Relaxed structures: Fe2GaAl

One point defect at a time was put into Fe2GaAl: Fe-on-Al antisite; Al-on-Ga antisite. The perfect cell has 32 atoms. Its lattice was held, and the atoms relaxed.

Fe2GaAl (Fm-3m), spin-polarized, relaxed in PBEsol (our DFT code):
{"group": "Fm-3m", "cell": {"a": 5.696}, "sites": [["Al", "4b", 0, 0, 0.5], ["Fe", "8c", 0.25, 0.25, 0.25], ["Ga", "4a", 0, 0, 0]]}

Fe2GaAl (Fm-3m), spin-polarized, relaxed in r2SCAN (VASP) (doubtful):
{"group": "Fm-3m", "cell": {"a": 5.851}, "sites": [["Al", "4b", 0, 0, 0.5], ["Fe", "8c", 0.25, 0.25, 0.25], ["Ga", "4a", 0, 0, 0]]}

A neutral Fe-on-Al antisite in Fe2GaAl (Fm-3m), 32-atom cell, spin-polarized, relaxed in PBEsol (our DFT code):
{"group": "Fm-3m", "cell": {"a": 11.392}, "sites": [["Al", "4a", 0, 0, 0], ["Al", "24d", 0, 0.25, 0.25], ["Fe", "4b", 0, 0, 0.5], ["Fe", "32f", 0.1225, 0.1225, 0.3775], ["Fe", "32f", 0.1259, 0.1259, 0.1259], ["Ga", "8c", 0.25, 0.25, 0.25], ["Ga", "24e", 0, 0, 0.2481]]}

A neutral Fe-on-Al antisite in Fe2GaAl (Fm-3m), 32-atom cell, spin-polarized, relaxed in r2SCAN (VASP) (doubtful):
{"group": "Fm-3m", "cell": {"a": 11.702}, "sites": [["Al", "4a", 0, 0, 0], ["Al", "24d", 0, 0.25, 0.25], ["Fe", "4b", 0, 0, 0.5], ["Fe", "32f", 0.124, 0.124, 0.124], ["Fe", "32f", 0.1255, 0.1255, 0.3745], ["Ga", "8c", 0.25, 0.25, 0.25], ["Ga", "24e", 0, 0, 0.2506]]}

A neutral Al-on-Ga antisite in Fe2GaAl (Fm-3m), 32-atom cell, spin-polarized, relaxed in PBEsol (our DFT code):
{"group": "Fm-3m", "cell": {"a": 11.392}, "sites": [["Al", "4a", 0, 0, 0], ["Al", "8c", 0.25, 0.25, 0.25], ["Al", "24e", 0, 0, 0.2465], ["Fe", "32f", 0.124, 0.124, 0.376], ["Fe", "32f", 0.1261, 0.1261, 0.1261], ["Ga", "4b", 0, 0, 0.5], ["Ga", "24d", 0, 0.25, 0.25]]}

A neutral Al-on-Ga antisite in Fe2GaAl (Fm-3m), 32-atom cell, spin-polarized, relaxed in r2SCAN (VASP) (doubtful):
{"group": "Fm-3m", "cell": {"a": 11.702}, "sites": [["Al", "4a", 0, 0, 0], ["Al", "8c", 0.25, 0.25, 0.25], ["Al", "24e", 0, 0, 0.2461], ["Fe", "32f", 0.1222, 0.1222, 0.3778], ["Fe", "32f", 0.1271, 0.1271, 0.1271], ["Ga", "4b", 0, 0, 0.5], ["Ga", "24d", 0, 0.25, 0.25]]}
